Trigonal W4S3Se3Te2 from first principles

The starting structure is that of WSe2 (P6_3/mmc), with 1/4 of the Se replaced by Te and 3/8 of the Se replaced by S in one ordered arrangement.

Method
VASP relaxed the cell in rev-vdW-DF2, with PBE PAW potentials (S, Se, Te, W_sv), a 450 eV cutoff, Gaussian smearing of 0.1 eV. That geometry also served for the hybrid HSE06 (VASP).

Computing times, on virtual CPUs of a shared AMD EPYC server
Method | k-points | One run
rev-vdW-DF2 (VASP) | 11×11×1 | 2.4 min on 6 CPUs
HSE06 (VASP) | 6×6×1 | 5.1 min on 12 CPUs
One run is the wall time to compute the 12-atom cell from scratch, at fixed geometry with those k-points, plus any analysis of its bands, orbitals and charges, which differs between methods.

Spin-orbit coupling is left out of the properties listed below, though the crystal holds Te and W. The formation energy's elemental references include the S8 molecule.

Properties
Band gap (eV): rev-vdW-DF2 gives 0.47, HSE06 gives 0.90
Formation energy (eV/atom): rev-vdW-DF2 gives −0.533
Volume per atom (Å³): rev-vdW-DF2 gives 20.69

In rev-vdW-DF2 the gap is indirect; the valence edge is mainly W d and S p; the conduction edge is mainly W d.

Structure
The crystal is trigonal (P3m1). Its primitive cell in fractional coordinates:
a, b, c = 3.305, 3.305, 26.25 Å; α, β, γ = 90°, 90°, 120°
S 0.6667 0.3333 0.1771
S 0.6667 0.3333 0.0603
S 0.3333 0.6667 0.9448
Se 0.3333 0.6667 0.295
Se 0.6667 0.3333 0.7016
Se 0.3333 0.6667 0.8223
Te 0.3333 0.6667 0.4323
Te 0.6667 0.3333 0.5643
W 0.6667 0.3333 0.3588
W 0.3333 0.6667 0.1187
W 0.6667 0.3333 0.8869
W 0.3333 0.6667 0.6378